Relaxed structures: TiAgZnIn

In TiAgZnIn, a fraction x of the Ti atoms was replaced by Zr. Every composition used one cell of 12 atoms with 3 of these sites, and the atoms and the lattice relaxed.

TiAgZnIn (Cmm2), relaxed in PBEsol (our DFT code):
{"group": "Cmm2", "cell": {"a": 4.198, "b": 4.211, "c": 7.638}, "sites": [["Ag", "2a", 0, 0, 0.5523], ["In", "2b", 0, 0.5, 0.2757], ["Ti", "2a", 0, 0, 0.9996], ["Zn", "2b", 0, 0.5, 0.7747]]}

TiAgZnIn (Cmm2), relaxed in SOGGA (VASP):
{"group": "Cmm2", "cell": {"a": 4.185, "b": 4.197, "c": 7.607}, "sites": [["Ag", "2a", 0, 0, 0.4483], ["In", "2b", 0, 0.5, 0.7233], ["Ti", "2a", 0, 0, 0], ["Zn", "2b", 0, 0.5, 0.2261]]}

ZrTi2Ag3Zn3In3 (Cmm2), relaxed in SOGGA (VASP):
{"group": "Cmm2", "cell": {"a": 4.236, "b": 12.747, "c": 7.639}, "sites": [["Ag", "2a", 0, 0, 0.5528], ["Ag", "4e", 0, 0.334, 0.5514], ["In", "2b", 0, 0.5, 0.285], ["In", "4e", 0, 0.1684, 0.2815], ["Ti", "4e", 0, 0.3303, 0.9993], ["Zn", "2b", 0, 0.5, 0.7665], ["Zn", "4e", 0, 0.17, 0.7686], ["Zr", "2a", 0, 0, 0.0008]]}

ZrTi2Ag3Zn3In3 (Cmm2), relaxed in r2SCAN (our DFT code):
{"group": "Cmm2", "cell": {"a": 4.284, "b": 12.909, "c": 7.744}, "sites": [["Ag", "2a", 0, 0, 0.554], ["Ag", "4e", 0, 0.3338, 0.5525], ["In", "2b", 0, 0.5, 0.284], ["In", "4e", 0, 0.1686, 0.2797], ["Ti", "4e", 0, 0.3298, 0.9987], ["Zn", "2b", 0, 0.5, 0.7673], ["Zn", "4e", 0, 0.1701, 0.7698], ["Zr", "2a", 0, 0, 0.0004]]}

ZrTi2Ag3Zn3In3 (Cmm2), relaxed in HSE06 (our DFT code):
{"group": "Cmm2", "cell": {"a": 4.289, "b": 12.927, "c": 7.825}, "sites": [["Ag", "2a", 0, 0, 0.5515], ["Ag", "4e", 0, 0.3333, 0.5489], ["In", "2b", 0, 0.5, 0.2821], ["In", "4e", 0, 0.1681, 0.2775], ["Ti", "4e", 0, 0.3292, 0.0026], ["Zn", "2b", 0, 0.5, 0.7689], ["Zn", "4e", 0, 0.1696, 0.7718], ["Zr", "2a", 0, 0, 0.0028]]}

Zr2TiAg3Zn3In3 (Cmm2), relaxed in SOGGA (VASP):
{"group": "Cmm2", "cell": {"a": 4.294, "b": 12.925, "c": 7.631}, "sites": [["Ag", "2b", 0, 0.5, 0.5516], ["Ag", "4e", 0, 0.1674, 0.5525], ["In", "2a", 0, 0, 0.2873], ["In", "4e", 0, 0.3349, 0.2885], ["Ti", "2b", 0, 0.5, 0.9982], ["Zn", "2a", 0, 0, 0.7622], ["Zn", "4e", 0, 0.3361, 0.7622], ["Zr", "4e", 0, 0.1636, 0.0006]]}

Zr2TiAg3Zn3In3 (Cmm2), relaxed in r2SCAN (our DFT code):
{"group": "Cmm2", "cell": {"a": 4.343, "b": 13.092, "c": 7.739}, "sites": [["Ag", "2b", 0, 0.5, 0.5524], ["Ag", "4e", 0, 0.1674, 0.5536], ["In", "2a", 0, 0, 0.2857], ["In", "4e", 0, 0.335, 0.2873], ["Ti", "2b", 0, 0.5, 0.9976], ["Zn", "2a", 0, 0, 0.7631], ["Zn", "4e", 0, 0.3363, 0.763], ["Zr", "4e", 0, 0.1633, 0.0001]]}

Zr2TiAg3Zn3In3 (Cmm2), relaxed in HSE06 (our DFT code):
{"group": "Cmm2", "cell": {"a": 4.354, "b": 13.121, "c": 7.804}, "sites": [["Ag", "2b", 0, 0.5, 0.5482], ["Ag", "4e", 0, 0.1667, 0.5511], ["In", "2a", 0, 0, 0.2831], ["In", "4e", 0, 0.3343, 0.2854], ["Ti", "2b", 0, 0.5, 0.0027], ["Zn", "2a", 0, 0, 0.7653], ["Zn", "4e", 0, 0.3359, 0.7647], ["Zr", "4e", 0, 0.1628, 0.0025]]}

ZrAgZnIn (Cmm2), relaxed in PBEsol (our DFT code):
{"group": "Cmm2", "cell": {"a": 4.374, "b": 4.381, "c": 7.628}, "sites": [["Ag", "2a", 0, 0, 0.553], ["In", "2b", 0, 0.5, 0.292], ["Zn", "2b", 0, 0.5, 0.7577], ["Zr", "2a", 0, 0, 0.9997]]}

ZrAgZnIn (Cmm2), relaxed in SOGGA (VASP):
{"group": "Cmm2", "cell": {"a": 4.36, "b": 4.368, "c": 7.599}, "sites": [["Ag", "2a", 0, 0, 0.5524], ["In", "2b", 0, 0.5, 0.2928], ["Zn", "2b", 0, 0.5, 0.757], ["Zr", "2a", 0, 0, 0.0001]]}

ZrAgZnIn (Cmm2), relaxed in r2SCAN (our DFT code):
{"group": "Cmm2", "cell": {"a": 4.411, "b": 4.425, "c": 7.708}, "sites": [["Ag", "2a", 0, 0, 0.5533], ["In", "2b", 0, 0.5, 0.2917], ["Zn", "2b", 0, 0.5, 0.7575], ["Zr", "2a", 0, 0, 0.9998]]}
